InY4AlN6 (P3m1)

This crystal was derived from InGa4AlN6 (P3m1; itself made from GaN by substitution) by replacing Ga by Y.

Method
We optimised the atoms and lattice with plane-wave PBEsol in VASP, keeping the symmetry. We then ran the hybrid HSE06@PBE (GPAW) and r2SCAN (VASP) on the result. For comparison we relaxed it with the machine-learned potential PET-OMat-S.

Computing times, on virtual CPUs of a shared server
Method | k-points | One run
PBEsol (VASP) | 10×10×2 | not given
r2SCAN (VASP) | 10×10×2 | not given
HSE06@PBE (GPAW) | 6×6×1 | 4.1 min on 4 CPUs
PET-OMat-S | n/a | under 1 s on 1 CPU
One run is the wall time to compute the 12-atom cell from scratch, at fixed geometry with those k-points, plus any analysis of its bands, orbitals and charges, which differs between methods.

Structure
The crystal is trigonal (P3m1). Its primitive cell in extended XYZ format, in Å:
12
Lattice="0 1.8333 -3.1754 0 1.8333 3.1754 16.6131 0 0" pbc="T T T"
N 11.943 0 0
N 14.771 1.833 -1.058
N 6.104 0 0
N 9.026 1.833 -1.058
N 0.37 0 0
N 3.13 1.833 -1.058
Al 0.006 1.833 -1.058
Y 14.223 0 0
Y 11.298 1.833 -1.058
Y 8.377 0 0
Y 5.423 1.833 -1.058
In 2.549 0 0

Y has 4 N at 2.19 to 2.29 Å; Al has 4 N at 1.85 to 2.15 Å; In has 4 N at 2.18 to 2.20 Å.

Properties
Property | Method and value
Band gap (eV) | PBEsol gives 1.01, HSE06@PBE gives 1.98, r2SCAN gives 1.40
Formation energy (eV/atom) | PBEsol gives −1.257, PET-OMat-S gives −1.202
Volume per atom (Å³) | PBEsol gives 16.12, PET-OMat-S gives 16.65
Bulk modulus (GPa) | PET-OMat-S gives 119
Harmonic-mean electron mass (m_e) | PBEsol gives 0.292
Harmonic-mean hole mass (m_e) | PBEsol gives 2.19

In PBEsol the gap is indirect; the valence edge is mainly N p.

Stability
At 0 K, PET-OMat-S finds no imaginary vibration in a supercell of 48 atoms.